Relaxed structures: CuGaO2

In CuGaO2, every Cu atom was replaced by Li, Ag or In. Each began in the structure of CuGaO2, and the atoms and the lattice relaxed within its symmetry.

LiGaO2 (P63/mmc), unstable to distortion according to a learned potential, relaxed in PBE (VASP):
{"group": "P6_3/mmc", "cell": {"a": 3.032, "c": 11.252}, "sites": [["Ga", "2a", 0, 0, 0], ["Li", "2c", "1/3", "2/3", 0.25], ["O", "4f", "1/3", "2/3", 0.0925]]}

AgGaO2 (P63/mmc), relaxed in PBE (VASP):
{"group": "P6_3/mmc", "cell": {"a": 3.039, "c": 12.523}, "sites": [["Ag", "2c", "1/3", "2/3", 0.25], ["Ga", "2a", 0, 0, 0], ["O", "4f", "1/3", "2/3", 0.081]]}

InGaO2 (P63/mmc), relaxed in PBE (VASP):
{"group": "P6_3/mmc", "cell": {"a": 3.043, "c": 13.26}, "sites": [["Ga", "2a", 0, 0, 0], ["In", "2c", "1/3", "2/3", 0.25], ["O", "4f", "1/3", "2/3", 0.0771]]}
